Relaxed structures: Ge14SbSe20

A second Sb atom was put on Se sites at different distances from the first, in Sb-doped Ge2Se3. All runs used one cell of 35 atoms, in which the atoms and the lattice relaxed.

Ge14SbSe20 (R-3), relaxed in rVV10 (our DFT code):
{"group": "R-3", "cell": {"a": 10.13, "c": 28.137}, "sites": [["Ge", "6c", 0, 0, 0.3878], ["Ge", "18f", 0.044, 0.2288, 0.0736], ["Ge", "18f", 0.0529, 0.2371, 0.2712], ["Sb", "3a", 0, 0, 0], ["Se", "6c", 0, 0, 0.2175], ["Se", "18f", 0.0402, 0.2302, 0.4469], ["Se", "18f", 0.0475, 0.245, 0.8789], ["Se", "18f", 0.0483, 0.241, 0.6675]]}

Ge14SbSe20 (R-3), relaxed in r2SCAN+rVV10 (our DFT code):
{"group": "R-3", "cell": {"a": 9.847, "c": 28.099}, "sites": [["Ge", "6c", 0, 0, 0.3888], ["Ge", "18f", 0.0464, 0.2318, 0.0678], ["Ge", "18f", 0.05, 0.2363, 0.2733], ["Sb", "3a", 0, 0, 0], ["Se", "6c", 0, 0, 0.2214], ["Se", "18f", 0.0422, 0.2343, 0.4436], ["Se", "18f", 0.0479, 0.2398, 0.6671], ["Se", "18f", 0.0489, 0.2446, 0.8845]]}

Ge14SbSe20 (R-3), relaxed in LDA (CP2K):
{"group": "R-3", "cell": {"a": 9.772, "c": 26.959}, "sites": [["Ge", "6c", 0, 0, 0.3904], ["Ge", "18f", 0.0466, 0.2338, 0.0691], ["Ge", "18f", 0.0489, 0.2362, 0.2709], ["Sb", "3a", 0, 0, 0], ["Se", "6c", 0, 0, 0.2166], ["Se", "18f", 0.0432, 0.232, 0.4476], ["Se", "18f", 0.0477, 0.2403, 0.6673], ["Se", "18f", 0.0485, 0.2443, 0.8806]]}

Ge14Sb2Se19 (P1), close pair, relaxed in rVV10 (our DFT code):
35
Lattice="9.6729 3.3493 -0.0913 7.6252 -6.3816 -0.1134 5.8692 -1.0521 -10.2838" pbc="T T T"
Se 19.42 -4.203 -10.264
Se 17.368 -0.832 -10.34
Se 11.552 -4.276 -10.23
Se 13.545 -0.884 -10.23
Sb 9.407 0.028 -10.123
Sb 6.913 -1.615 -9.865
Ge 11.634 -2.068 -8.679
Ge 19.305 -2.005 -8.716
Ge 15.404 -2.104 -8.59
Ge 13.298 -5.364 -8.548
Ge 13.376 1.11 -8.214
Ge 9.628 0.898 -7.504
Ge 7.569 -2.157 -7.306
Se 13.394 -3.209 -7.167
Se 17.312 -3.122 -6.998
Se 11.473 -6.367 -6.948
Se 9.623 -3.343 -6.815
Se 11.72 -0.054 -6.622
Se 15.3 -0.091 -6.631
Se 7.667 0.057 -6.214
Se 11.647 2.276 -4.002
Se 11.606 -4.028 -3.905
Se 15.335 -4.035 -3.894
Se 7.664 -4.144 -3.742
Se 5.8 -1.008 -3.696
Se 9.716 -0.942 -3.648
Se 13.6 -0.872 -3.543
Ge 9.693 -5.264 -2.735
Ge 9.712 1.325 -2.47
Ge 5.878 1.202 -2.39
Ge 3.844 -1.99 -2.221
Ge 7.754 -2.007 -2.218
Ge 11.588 -1.993 -2.17
Ge 15.514 -1.975 -2.208
Se 9.568 -3.154 -0.196

Ge14Sb2Se19 (P1), close pair, relaxed in r2SCAN+rVV10 (our DFT code):
35
Lattice="9.3567 3.2799 -0.1063 7.3672 -6.2235 -0.1018 5.6806 -0.9948 -10.318" pbc="T T T"
Se 18.772 -4.059 -10.283
Se 16.785 -0.829 -10.294
Se 11.124 -4.181 -10.226
Se 13.12 -0.879 -10.232
Sb 9.055 -0.023 -10.176
Sb 6.572 -1.492 -9.824
Ge 18.627 -1.961 -8.781
Ge 12.823 -5.233 -8.697
Ge 14.911 -2.063 -8.742
Ge 11.189 -2.003 -8.741
Ge 12.957 1.064 -8.384
Ge 9.286 0.856 -7.614
Ge 7.307 -2.089 -7.37
Se 12.955 -3.158 -7.33
Se 11.103 -6.236 -7.115
Se 16.736 -3.037 -7.144
Se 9.301 -3.311 -6.932
Se 14.765 -0.095 -6.787
Se 11.365 -0.014 -6.779
Se 7.484 0.026 -6.227
Se 11.282 2.287 -3.98
Se 11.251 -3.856 -3.76
Se 14.858 -3.905 -3.836
Se 7.435 -3.962 -3.732
Se 5.612 -0.905 -3.621
Se 9.435 -0.86 -3.497
Se 13.159 -0.783 -3.445
Ge 9.374 -5.08 -2.675
Ge 9.438 1.396 -2.432
Ge 5.716 1.237 -2.318
Ge 7.508 -1.926 -2.179
Ge 15.075 -1.863 -2.231
Ge 3.716 -1.848 -2.198
Ge 11.235 -1.874 -1.999
Se 9.222 -3.054 -0.213

Ge14Sb2Se19 (P1), middle pair, relaxed in rVV10 (our DFT code):
35
Lattice="9.8801 3.3902 -0.1177 7.8978 -6.7622 0.062 5.987 -0.966 -9.1838" pbc="T T T"
Se 9.945 -0.967 -9.185
Se 13.743 -0.918 -9.178
Se 11.859 -4.356 -9.09
Se 15.792 -4.42 -9.132
Se 19.772 -4.281 -9.091
Se 17.873 -1.075 -9.147
Ge 11.806 -2.098 -7.55
Ge 16.086 -2.12 -7.473
Ge 13.818 1.073 -7.455
Ge 17.844 -5.496 -7.408
Ge 19.804 -2.14 -7.443
Ge 13.942 -5.47 -7.34
Ge 7.786 -2.063 -7.183
Se 17.867 -3.257 -5.961
Se 13.814 -3.223 -5.981
Se 11.87 0.068 -6.031
Se 15.793 0.112 -5.996
Se 7.939 0.195 -5.941
Se 9.944 -3.197 -5.763
Se 11.929 -6.546 -5.687
Sb 11.937 -4.307 -4.26
Se 11.939 2.124 -3.434
Se 15.806 -4.415 -3.334
Se 7.845 -4.461 -3.247
Se 5.955 -1.115 -3.184
Se 9.782 -1 -3.168
Se 13.862 -1.135 -3.122
Ge 9.874 1.308 -2.221
Ge 15.883 -2.215 -1.955
Ge 9.843 -5.61 -1.874
Ge 7.897 -2.257 -1.797
Ge 4.081 -2.198 -1.755
Ge 5.967 1.065 -1.623
Ge 11.914 -2.175 -1.525
Sb 0.151 -0.071 -0.093

Ge14Sb2Se19 (P1), middle pair, relaxed in r2SCAN+rVV10 (our DFT code):
35
Lattice="9.5087 3.2596 -0.0769 7.6316 -6.5908 0.0477 5.7492 -1.0033 -9.2239" pbc="T T T"
Se 17.192 -1.175 -9.18
Se 9.576 -1.004 -9.166
Se 13.22 -0.977 -9.204
Se 15.218 -4.383 -9.117
Se 11.454 -4.322 -9.08
Se 19.039 -4.253 -9.101
Ge 17.198 -5.421 -7.557
Ge 11.374 -2.107 -7.565
Ge 13.361 1 -7.565
Ge 19.083 -2.169 -7.517
Ge 15.412 -2.148 -7.544
Ge 13.424 -5.397 -7.44
Ge 7.551 -2.072 -7.352
Se 11.425 0.099 -6.19
Se 17.187 -3.287 -6.124
Se 15.223 0.034 -6.108
Se 7.715 0.127 -6.112
Se 13.332 -3.21 -6.047
Se 9.548 -3.204 -5.87
Se 11.5 -6.448 -5.85
Sb 11.492 -4.295 -4.352
Se 15.274 -4.341 -3.229
Se 11.497 1.988 -3.239
Se 7.547 -4.331 -3.119
Se 13.354 -1.155 -3.001
Se 5.711 -1.128 -3.045
Se 9.386 -1.028 -3.036
Ge 9.481 1.205 -2.03
Ge 9.533 -5.483 -1.86
Ge 15.29 -2.245 -1.833
Ge 7.576 -2.228 -1.693
Ge 3.872 -2.177 -1.647
Ge 5.723 1.018 -1.619
Ge 11.454 -2.181 -1.534
Sb 0.143 0.005 -0.05

Ge14Sb2Se19 (R3), far pair, relaxed in rVV10 (our DFT code):
{"group": "R3", "cell": {"a": 10.384, "c": 27.856}, "sites": [["Ge", "3a", 0, 0, 0.3952], ["Ge", "3a", 0, 0, 0.608], ["Ge", "9b", 0.0377, 0.2236, 0.0732], ["Ge", "9b", 0.0709, 0.2397, 0.2676], ["Ge", "9b", 0.1376, 0.7205, 0.3887], ["Ge", "9b", 0.1534, 0.7303, 0.5999], ["Sb", "3a", 0, 0, 0.001], ["Sb", "3a", 0, 0, 0.8231], ["Se", "3a", 0, 0, 0.2157], ["Se", "9b", 0.0289, 0.2319, 0.4473], ["Se", "9b", 0.0542, 0.2428, 0.6648], ["Se", "9b", 0.0544, 0.237, 0.8776], ["Se", "9b", 0.1305, 0.7036, 0.9971], ["Se", "9b", 0.1349, 0.7098, 0.7848], ["Se", "9b", 0.137, 0.6948, 0.2179]]}

Ge14Sb2Se19 (R3), far pair, relaxed in r2SCAN+rVV10 (our DFT code):
{"group": "R3", "cell": {"a": 10.069, "c": 27.88}, "sites": [["Ge", "3a", 0, 0, 0.3929], ["Ge", "3a", 0, 0, 0.611], ["Ge", "9b", 0.0388, 0.2261, 0.0683], ["Ge", "9b", 0.0641, 0.2375, 0.2699], ["Ge", "9b", 0.1395, 0.7198, 0.3893], ["Ge", "9b", 0.1525, 0.7289, 0.6025], ["Sb", "3a", 0, 0, 0.8258], ["Sb", "3a", 0, 0, 0.9983], ["Se", "3a", 0, 0, 0.2189], ["Se", "9b", 0.0285, 0.2303, 0.4436], ["Se", "9b", 0.0537, 0.2411, 0.6638], ["Se", "9b", 0.055, 0.2389, 0.8806], ["Se", "9b", 0.1269, 0.7012, 0.9971], ["Se", "9b", 0.1366, 0.7107, 0.7799], ["Se", "9b", 0.141, 0.6976, 0.2227]]}
